Computed properties of TaV3Au8 (Immm)

This crystal was modelled from NbAu2 (P6/mmm) by replacing 25% of the Nb by Ta in an ordered pattern, then replacing Nb by V.

Method
We optimised the atoms and lattice with plane-wave r2SCAN, keeping the symmetry. We then ran the hybrid HSE06 and the hybrid HISS on the result. For comparison we relaxed it with the machine-learned potential SevenNet-0.

Computing times, on virtual CPUs of a shared AMD EPYC server
Method | k-points | One run
r2SCAN | 7×7×7 | 2.3 min on 4 CPUs
HSE06 | 7×7×7 | 6 min on 16 CPUs
HISS | 7×7×7 | 3.1 min on 16 CPUs
SevenNet-0 | n/a | under 1 s on 1 CPU
PBEsol+DMFT (w2dynamics) | 8×8×8 | not given
One run is the wall time to compute the 12-atom cell from scratch, at fixed geometry with those k-points, plus any analysis of its bands, orbitals and charges, which differs between methods. DMFT's k-points and times are for primitive cells, which can have fewer atoms, and one run covers its bands and all the iterations of its loop.

r2SCAN tends to overstate a metal's moments. HSE06 tends to make a metal's bands too wide and its moments too large, so a GGA is often nearer to measurement. HISS tends to make a metal's bands too wide and its moments too large, so a GGA is often nearer to measurement. HISS is a doubly range-separated hybrid on PBE, with exact exchange only at middle range. The density of states is a broadened average over interpolated bands, and can be 20% or more from the value at the Fermi level itself. The spins were started parallel, and another order may lie lower.

Structure
Orthorhombic, Immm (No. 71), with a = 4.605 Å, b = 8.060 Å, c = 10.988 Å
Ta 2a (0, 0, 0)
V 4i (0, 0, 0.2408), 2c (0, 0, 1/2)
Au 8l (0, 0.335, 0.1255), 8l (0, 0.334, 0.3750)

Stability
At 0 K, SevenNet-0 finds it unstable, with imaginary vibration at the zone centre (down to 35i cm⁻¹). In r2SCAN it is unstable against its elements.

Properties
Method | Formation energy (eV/atom) | Spin moment per atom (μB) | Volume per atom (Å³) | Density of states within 0.4 eV of E_F (states/eV per atom)
r2SCAN | 0.027 | 0.47 | 16.99 | 0.66
HSE06 | n/a | 0.53 | n/a | 0.34
SevenNet-0 | 0.022 | n/a | 17.49 | n/a
HISS | n/a | 0.59 | n/a | 0.35

It has no band gap in r2SCAN. It has none in HSE06 or HISS either. Dynamical mean-field theory (PBEsol+DMFT in w2dynamics; U = 4.9 eV and J = 0.64 eV on V d) describes the paramagnet at 600 K. Such results depend on U and J. The paramagnet is a bad metal, in which d electrons of V scatter too strongly to form quasiparticles, so it has no mass enhancement. It has unscreened d moments of up to 2.7 μB.